Relaxed structures: Ag3Zn4Al2

One point defect at a time was put into Ag3Zn4Al2: Zn vacancy (next to 6 Ag, 2 Al and 4 Zn); Ag vacancy (next to 2 Ag, 4 Al and 6 Zn); Ag vacancy (next to 2 Ag, 3 Al and 7 Zn). The perfect cell has 36 atoms. Its lattice was held, and the atoms relaxed.

Ag3Zn4Al2 (C2/m), relaxed in r2SCAN:
{"group": "C2/m", "cell": {"a": 12.15, "b": 3.863, "c": 6.421, "beta": 111.96}, "sites": [["Ag", "2a", 0, 0, 0], ["Ag", "4i", 0.1183, 0, 0.6712], ["Al", "4i", 0.1634, 0.5, 0.0027], ["Zn", "4i", 0.0577, 0.5, 0.3384], ["Zn", "4i", 0.2209, 0, 0.3374]]}

Ag3Zn4Al2 (C2/m), relaxed in PBEsol:
{"group": "C2/m", "cell": {"a": 12.09, "b": 3.858, "c": 6.39, "beta": 112.43}, "sites": [["Ag", "2a", 0, 0, 0], ["Ag", "4i", 0.1186, 0, 0.6737], ["Al", "4i", 0.162, 0.5, 0.0045], ["Zn", "4i", 0.0567, 0.5, 0.3418], ["Zn", "4i", 0.2206, 0, 0.3401]]}

Ag3Zn4Al2 (C2/m), relaxed in r2SCAN+D4:
{"group": "C2/m", "cell": {"a": 12.089, "b": 3.847, "c": 6.384, "beta": 111.77}, "sites": [["Ag", "2a", 0, 0, 0], ["Ag", "4i", 0.1182, 0, 0.6711], ["Al", "4i", 0.1634, 0.5, 0.0025], ["Zn", "4i", 0.0579, 0.5, 0.3383], ["Zn", "4i", 0.221, 0, 0.3371]]}

A neutral Zn vacancy (next to 6 Ag, 2 Al and 4 Zn) in Ag3Zn4Al2 (C2/m), 36-atom cell, relaxed in r2SCAN:
35
Lattice="2.5637 3.8628 -5.8875 2.5637 -3.8628 -5.8875 -12.1454 0 -0.3334" pbc="T T T"
Al -2.97 0 -11.928
Al 1.025 0 -11.86
Ag 5.122 0 -11.772
Zn -5.187 0 -10.029
Zn -1.131 0 -9.918
Ag 2.867 0 -9.868
Zn -5.306 -1.938 -8.087
Ag -7.255 0 -8.134
Zn -5.306 1.938 -8.087
Ag -1.236 -1.954 -7.968
Ag -1.236 1.954 -7.968
Zn 2.727 -1.936 -7.898
Zn 0.706 0 -7.948
Zn 2.727 1.936 -7.898
Al -7.606 -1.931 -6.139
Ag -3.51 -1.928 -6.069
Al -5.472 0 -6.129
Al -7.606 1.931 -6.139
Ag -3.51 1.928 -6.069
Al 0.567 -1.936 -5.957
Al -1.555 0 -6.045
Al 0.567 1.936 -5.957
Ag 2.556 0 -5.916
Zn -9.728 -1.917 -4.218
Zn -7.753 0 -4.186
Zn -9.728 1.917 -4.218
Ag -5.802 -1.941 -4.11
Zn -3.659 0 -4.097
Ag -5.802 1.941 -4.11
Zn -1.683 -1.931 -4.012
Ag 0.286 0 -4.008
Zn -1.683 1.931 -4.012
Ag -9.864 0 -2.216
Zn -5.919 0 -2.162
Zn -1.806 0 -2.073

A neutral Zn vacancy (next to 6 Ag, 2 Al and 4 Zn) in Ag3Zn4Al2 (C2/m), 36-atom cell, relaxed in PBEsol:
35
Lattice="2.5753 3.8576 -5.8481 2.5753 -3.8576 -5.8481 -12.0871 0 -0.2818" pbc="T T T"
Ag -6.935 0 -11.977
Al -2.89 0 -11.83
Al 1.05 0 -11.745
Zn -5.111 0 -9.902
Zn -1.137 0 -9.781
Ag 2.896 0 -9.812
Zn -5.229 -1.935 -8.019
Ag -7.19 0 -8.028
Zn -5.229 1.935 -8.019
Ag -1.206 -1.954 -7.875
Zn 2.772 -1.934 -7.866
Zn 0.748 0 -7.899
Zn 2.772 1.934 -7.866
Ag -1.206 1.954 -7.875
Al -7.561 -1.926 -6.054
Al -5.374 0 -6.086
Al -7.561 1.926 -6.054
Ag -3.471 -1.947 -5.986
Al -1.576 0 -6
Ag -3.471 1.947 -5.986
Al 0.61 -1.931 -5.921
Ag 2.57 0 -5.879
Al 0.61 1.931 -5.921
Zn -9.684 -1.915 -4.128
Ag -5.756 -1.931 -4.073
Zn -7.709 0 -4.108
Zn -9.684 1.915 -4.128
Ag -5.756 1.931 -4.073
Zn -3.65 0 -4.018
Ag 0.292 0 -3.997
Zn -1.672 -1.927 -3.95
Zn -1.672 1.927 -3.95
Ag -9.806 0 -2.15
Zn -5.859 0 -2.142
Zn -1.779 0 -2.063

A neutral Ag vacancy (next to 2 Ag, 4 Al and 6 Zn) in Ag3Zn4Al2 (C2/m), 36-atom cell, relaxed in r2SCAN:
{"group": "C2/m", "cell": {"a": 12.843, "b": 7.726, "c": 12.15, "beta": 111.96}, "sites": [["Ag", "2b", 0, 0.5, 0], ["Ag", "4h", 0, 0.2529, 0.5], ["Ag", "4i", 0.1638, 0.5, 0.8828], ["Ag", "4i", 0.1661, 0, 0.8835], ["Ag", "8j", 0.1636, 0.248, 0.3819], ["Al", "4i", 0.0009, 0.5, 0.3319], ["Al", "4i", 0.0028, 0, 0.6646], ["Al", "8j", 0.0019, 0.2378, 0.1568], ["Zn", "4i", 0.1659, 0, 0.2138], ["Zn", "4i", 0.1685, 0.5, 0.2203], ["Zn", "4i", 0.1694, 0, 0.5584], ["Zn", "4i", 0.1695, 0.5, 0.5597], ["Zn", "8j", 0.1652, 0.2405, 0.0573], ["Zn", "8j", 0.1689, 0.2512, 0.721]]}

A neutral Ag vacancy (next to 2 Ag, 4 Al and 6 Zn) in Ag3Zn4Al2 (C2/m), 36-atom cell, relaxed in PBEsol:
{"group": "C2/m", "cell": {"a": 12.78, "b": 7.715, "c": 12.09, "beta": 112.43}, "sites": [["Ag", "2b", 0, 0.5, 0], ["Ag", "4h", 0, 0.2533, 0.5], ["Ag", "4i", 0.1608, 0.5, 0.8823], ["Ag", "4i", 0.1647, 0, 0.8828], ["Ag", "8j", 0.1625, 0.2474, 0.3809], ["Al", "4i", 0.0011, 0.5, 0.3331], ["Al", "4i", 0.0036, 0, 0.663], ["Al", "8j", 0.0043, 0.234, 0.1532], ["Zn", "4i", 0.1692, 0, 0.2126], ["Zn", "4i", 0.1697, 0.5, 0.2204], ["Zn", "4i", 0.171, 0.5, 0.5585], ["Zn", "4i", 0.1714, 0, 0.5571], ["Zn", "8j", 0.1693, 0.2423, 0.0565], ["Zn", "8j", 0.1696, 0.2512, 0.7205]]}

A neutral Ag vacancy (next to 2 Ag, 3 Al and 7 Zn) in Ag3Zn4Al2 (C2/m), 36-atom cell, relaxed in r2SCAN:
35
Lattice="2.5637 3.8628 -5.8875 2.5637 -3.8628 -5.8875 -12.1454 0 -0.3334" pbc="T T T"
Ag -7.026 0 -12.039
Al 1.044 0 -11.861
Zn -5.196 0 -10.074
Zn -1.102 0 -9.943
Ag 2.856 0 -9.801
Zn -5.389 -1.872 -8.129
Zn -3.377 0 -8.079
Zn -5.389 1.872 -8.129
Ag -1.222 -1.933 -7.953
Ag -1.222 1.933 -7.953
Zn 2.72 -1.938 -7.856
Zn 0.761 0 -7.927
Zn 2.72 1.938 -7.856
Al -7.55 -1.855 -6.256
Al -7.55 1.855 -6.256
Ag -9.555 0 -6.23
Al -5.512 0 -6.215
Ag -3.495 -1.939 -6.077
Ag -3.495 1.939 -6.077
Al -1.517 0 -5.978
Al 0.581 -1.941 -5.915
Al 0.581 1.941 -5.915
Ag -5.77 -1.923 -4.163
Zn -7.753 0 -4.207
Ag -5.77 1.923 -4.163
Zn -9.753 -1.984 -4.138
Zn -3.688 0 -4.077
Zn -9.753 1.984 -4.138
Zn -1.691 -1.924 -3.987
Ag 0.303 0 -3.98
Zn -1.691 1.924 -3.987
Ag -9.872 0 -2.233
Zn -5.96 0 -2.184
Zn -1.819 0 -2.034
Al -8.066 0 -0.232

A neutral Ag vacancy (next to 2 Ag, 3 Al and 7 Zn) in Ag3Zn4Al2 (C2/m), 36-atom cell, relaxed in PBEsol:
35
Lattice="2.5753 3.8576 -5.8481 2.5753 -3.8576 -5.8481 -12.0871 0 -0.2818" pbc="T T T"
Ag -6.94 0 -11.914
Al 1.067 0 -11.759
Zn -5.14 0 -9.945
Zn -1.079 0 -9.835
Ag 2.876 0 -9.754
Zn -5.31 -1.885 -8.05
Zn -5.31 1.885 -8.05
Zn -3.304 0 -8.014
Ag -1.185 -1.931 -7.865
Zn 0.797 0 -7.883
Ag -1.185 1.931 -7.865
Zn 2.758 -1.93 -7.822
Zn 2.758 1.93 -7.822
Al -7.508 -1.848 -6.159
Al -5.45 0 -6.163
Al -7.508 1.848 -6.159
Ag -9.493 0 -6.134
Ag -3.455 -1.936 -6.01
Ag -3.455 1.936 -6.01
Al 0.627 -1.937 -5.879
Al -1.509 0 -5.914
Al 0.627 1.937 -5.879
Ag -5.726 -1.919 -4.119
Zn -7.716 0 -4.118
Ag -5.726 1.919 -4.119
Zn -9.714 -1.996 -4.034
Zn -3.677 0 -4.011
Ag 0.318 0 -3.963
Zn -9.714 1.996 -4.034
Zn -1.681 -1.921 -3.931
Zn -1.681 1.921 -3.931
Ag -9.82 0 -2.158
Zn -5.893 0 -2.161
Zn -1.789 0 -2.03
Al -8.007 0 -0.203

A neutral Ag vacancy (next to 2 Ag, 3 Al and 7 Zn) in Ag3Zn4Al2 (C2/m), 36-atom cell, relaxed in r2SCAN+D4:
35
Lattice="2.5402 3.8467 -5.8566 2.5402 -3.8467 -5.8566 -12.0836 0 -0.3531" pbc="T T T"
Ag -7.007 0 -12.002
Al 1.018 0 -11.806
Zn -5.185 0 -10.04
Zn -1.114 0 -9.901
Ag 2.828 0 -9.749
Zn -5.379 -1.859 -8.101
Zn -5.379 1.859 -8.101
Zn -3.371 0 -8.049
Ag -1.231 -1.925 -7.921
Zn 0.74 0 -7.889
Ag -1.231 1.925 -7.921
Zn 2.692 -1.928 -7.817
Zn 2.692 1.928 -7.817
Al -7.523 -1.844 -6.243
Ag -9.518 0 -6.217
Al -5.495 0 -6.193
Al -7.523 1.844 -6.243
Ag -3.488 -1.93 -6.056
Ag -3.488 1.93 -6.056
Al -1.519 0 -5.954
Al 0.569 -1.934 -5.887
Al 0.569 1.934 -5.887
Ag -5.749 -1.914 -4.154
Zn -7.722 0 -4.199
Ag -5.749 1.914 -4.154
Zn -9.709 -1.981 -4.134
Zn -3.675 0 -4.064
Zn -9.709 1.981 -4.134
Zn -1.688 -1.917 -3.973
Ag 0.295 0 -3.961
Zn -1.688 1.917 -3.973
Ag -9.823 0 -2.242
Zn -5.933 0 -2.183
Zn -1.814 0 -2.029
Al -8.026 0 -0.246
